InAlTe2 (R-3m)

InAlTe2 was built from LiAlTe2 (R-3m; itself made from CdO by substitution) by replacing Li by In.

Method
The geometry is from PBE (VASP, 520 eV cutoff) under symmetry constraints. Values from the machine-learned potential SevenNet-l3i5 follow a separate relaxation.

Computing times, on virtual CPUs of a shared server
Method | k-points | One run
PBE (VASP) | 10×10×10 | not given
r2SCAN (GPAW) | 10×10×10 | 8 min on 8 CPUs
SevenNet-l3i5 | n/a | under 1 s on 1 CPU
One run is the wall time to compute the 4-atom cell from scratch, at fixed geometry with those k-points, plus any analysis of its bands, orbitals and charges, which differs between methods.

The density of states is a broadened average over interpolated bands, and can be 20% or more from the value at the Fermi level itself. The Fermi velocity is from interpolated bands, which at times puts it 10 to 20% too low.

Structure
The crystal is trigonal (R-3m). Its primitive cell in fractional coordinates:
a, b, c = 4.16, 4.16, 8.163 Å; α, β, γ = 104.76°, 90°, 60°
In 0.5 0 0.5
Al 0 0 0
Te 0.7328 0.5344 0.8016
Te 0.2672 0.4656 0.1984

Stability
At 0 K, local-orbital PBE in the program CP2K finds no imaginary vibration at the zone centre.

Properties
Formation energy (eV/atom): PBE gives −0.296, SevenNet-l3i5 gives −0.304
Volume per atom (Å³): PBE gives 29.23, SevenNet-l3i5 gives 29.33
Bulk modulus (GPa): SevenNet-l3i5 gives 32
Density of states at E_F (states/eV per atom): PBE gives 0.18
Highest phonon at Γ (cm⁻¹): SevenNet-l3i5 gives 215
Mean Fermi velocity (10⁵ m/s): PBE gives 6.8

It has no band gap in PBE.